Relaxed structures: CdHgSTe

Biaxial strain was applied to CdHgSTe in the (001) plane. Positive strain is tensile. Indices refer to the conventional cell of the ordered crystal (Pmm2). On the tetragonal axes of the simpler crystal in which Cd and Hg aren't told apart, (001) is of the type {001}. The atoms and the rest of the lattice relaxed, so that the only stress is the imposed one.

CdHgSTe (Pmm2), -1% biaxial strain in the (001) plane, relaxed in PBE (VASP):
{"group": "Pmm2", "cell": {"a": 4.42, "b": 4.431, "c": 12.671}, "sites": [["Cd", "1a", 0, 0, 0.0012], ["Cd", "1d", 0.5, 0.5, 0.2186], ["Hg", "1a", 0, 0, 0.499], ["Hg", "1d", 0.5, 0.5, 0.7801], ["S", "1b", 0, 0.5, 0.1096], ["S", "1c", 0.5, 0, 0.8937], ["Te", "1b", 0, 0.5, 0.6395], ["Te", "1c", 0.5, 0, 0.3584]]}

CdHgSTe (Pmm2), -0.5% biaxial strain in the (001) plane, relaxed in PBE (VASP):
{"group": "Pmm2", "cell": {"a": 4.443, "b": 4.453, "c": 12.582}, "sites": [["Cd", "1a", 0, 0, 0.0012], ["Cd", "1d", 0.5, 0.5, 0.2182], ["Hg", "1a", 0, 0, 0.499], ["Hg", "1d", 0.5, 0.5, 0.7803], ["S", "1b", 0, 0.5, 0.1094], ["S", "1c", 0.5, 0, 0.8939], ["Te", "1b", 0, 0.5, 0.6396], ["Te", "1c", 0.5, 0, 0.3582]]}

CdHgSTe (Pmm2), +0.5% biaxial strain in the (001) plane, relaxed in PBE (VASP):
{"group": "Pmm2", "cell": {"a": 4.487, "b": 4.498, "c": 12.402}, "sites": [["Cd", "1a", 0, 0, 0.0013], ["Cd", "1d", 0.5, 0.5, 0.2175], ["Hg", "1a", 0, 0, 0.4989], ["Hg", "1d", 0.5, 0.5, 0.7809], ["S", "1b", 0, 0.5, 0.109], ["S", "1c", 0.5, 0, 0.8945], ["Te", "1b", 0, 0.5, 0.64], ["Te", "1c", 0.5, 0, 0.3578]]}

CdHgSTe (Pmm2), +1% biaxial strain in the (001) plane, relaxed in PBE (VASP):
{"group": "Pmm2", "cell": {"a": 4.51, "b": 4.52, "c": 12.312}, "sites": [["Cd", "1a", 0, 0, 0.0013], ["Cd", "1d", 0.5, 0.5, 0.2171], ["Hg", "1a", 0, 0, 0.4989], ["Hg", "1d", 0.5, 0.5, 0.7812], ["S", "1b", 0, 0.5, 0.1088], ["S", "1c", 0.5, 0, 0.8948], ["Te", "1b", 0, 0.5, 0.6402], ["Te", "1c", 0.5, 0, 0.3576]]}

CdHgSTe (Pmm2), +1% biaxial strain in the (001) plane, other dimensions held, relaxed in PBE (VASP):
{"group": "Pmm2", "cell": {"a": 4.51, "b": 4.52, "c": 12.492}, "sites": [["Cd", "1a", 0, 0, 0.0012], ["Cd", "1d", 0.5, 0.5, 0.2178], ["Hg", "1a", 0, 0, 0.4989], ["Hg", "1d", 0.5, 0.5, 0.7806], ["S", "1b", 0, 0.5, 0.1092], ["S", "1c", 0.5, 0, 0.8944], ["Te", "1b", 0, 0.5, 0.6399], ["Te", "1c", 0.5, 0, 0.358]]}
